Relaxed structures: TiOBr

Sheets with different numbers of (001) layers were taken from layered TiOBr, stacked as in the bulk. Each sheet stands free in vacuum, and its atoms and in-plane lattice relaxed.

TiOBr (Pmmn), relaxed in r2SCAN+rVV10 (VASP):
{"group": "Pmmn", "origin": 2, "cell": {"a": 3.363, "b": 4.005, "c": 7.962}, "sites": [["Br", "2a", 0.25, 0.25, 0.6744], ["O", "2a", 0.25, 0.25, 0.0697], ["Ti", "2b", 0.25, 0.75, 0.0815]]}

TiOBr (Pmmn), relaxed in rev-vdW-DF2 (VASP):
{"group": "Pmmn", "origin": 2, "cell": {"a": 3.359, "b": 4.004, "c": 7.987}, "sites": [["Br", "2a", 0.25, 0.25, 0.6741], ["O", "2a", 0.25, 0.25, 0.0717], ["Ti", "2b", 0.25, 0.75, 0.0818]]}

A sheet of TiOBr (Pmmn), 1 layer, relaxed in r2SCAN+rVV10 (VASP):
6
Lattice="4.0122 0 0 0 3.3653 0 0 0 18.2062" pbc="T T F"
Br 0 0 6.511
Ti 0 1.683 8.46
O 2.006 1.683 8.558
O 0 0 9.648
Ti 2.006 0 9.746
Br 2.006 1.683 11.695

A sheet of TiOBr (Pmmn), 1 layer, relaxed in rev-vdW-DF2 (VASP):
6
Lattice="4.0196 0 0 0 3.3627 0 0 0 18.2062" pbc="T T F"
Br 0 0 6.506
Ti 0 1.681 8.465
O 2.01 1.681 8.548
O 0 0 9.658
Ti 2.01 0 9.741
Br 2.01 1.681 11.7

A sheet of TiOBr (Pmmn), 1 layer, relaxed in LDA (CP2K):
6
Lattice="3.9538 0 0 0 3.3088 0 0 0 18.2062" pbc="T T F"
Br 0 0 6.555
Ti 0 1.654 8.483
O 1.977 1.654 8.549
O 0 0 9.657
Ti 1.977 0 9.723
Br 1.977 1.654 11.651

A sheet of TiOBr (Pmmn), 2 layers, relaxed in r2SCAN+rVV10 (VASP):
12
Lattice="4.0117 0 0 0 3.3646 0 0 0 26.1905" pbc="T T F"
Br 0 0 6.498
Ti 0 1.682 8.447
O 2.006 1.682 8.544
O 0 0 9.636
Ti 2.006 0 9.733
Br 2.006 1.682 11.681
Br 0 0 14.509
Ti 0 1.682 16.458
O 2.006 1.682 16.554
O 0 0 17.647
Ti 2.006 0 17.743
Br 2.006 1.682 19.692

A sheet of TiOBr (Pmmn), 2 layers, relaxed in LDA (CP2K):
12
Lattice="3.9546 0 0 0 3.3095 0 0 0 26.1905" pbc="T T F"
Br 0 0 6.676
Ti 0 1.655 8.604
O 1.977 1.655 8.67
O 0 0 9.778
Ti 1.977 0 9.844
Br 1.977 1.655 11.773
Br 0 0 14.418
Ti 0 1.655 16.347
O 1.977 1.655 16.413
O 0 0 17.521
Ti 1.977 0 17.587
Br 1.977 1.655 19.514
